BaHf3O6 (P4/mmm)

This crystal was derived from BaTi3O6 (P4/mmm; itself made from LaAlO3 by substitution) by replacing Ti by Hf.

Structure relaxed by PBEsol in the program Quantum ESPRESSO. Relaxed separately: the machine-learned potential MACE-MPA-0.

Computing times, on virtual CPUs of a shared server
Method | k-points | One run
PBEsol (Quantum ESPRESSO) | 9×9×5 | 1.9 min on 4 CPUs
MACE-MPA-0 | n/a | under 1 s on 1 CPU
One run is the wall time to compute the 10-atom cell from scratch, at fixed geometry with those k-points, plus any analysis of its bands, orbitals and charges, which differs between methods.

A machine-learned potential finds that this structure, once disturbed, distorts and gains at least 308 meV per atom. The density of states is a broadened average over interpolated bands, and can be 20% or more from the value at the Fermi level itself.

The crystal is tetragonal (P4/mmm). Its primitive cell in extended XYZ format, in Å:
10
Lattice="4.0906 0 0 0 4.0906 0 0 0 8.1097" pbc="T T T"
O 2.045 0 6.326
O 0 2.045 6.326
O 0 0 0
O 2.045 0 1.784
O 0 2.045 1.784
O 0 0 4.055
Hf 0 0 6.152
Hf 2.045 2.045 0
Hf 0 0 1.958
Ba 2.045 2.045 4.055

At 0 K, MACE-MPA-0 finds it unstable, with imaginary vibration at the zone centre (down to 230i cm⁻¹).

Method | Formation energy (eV/atom) | Volume per atom (Å³) | Density of states at E_F (states/eV per atom)
PBEsol | −2.780 | 13.57 | 0.50
MACE-MPA-0 | −2.898 | 14.29 | n/a

It has no band gap in PBEsol, and the states at the Fermi level are mainly Hf d.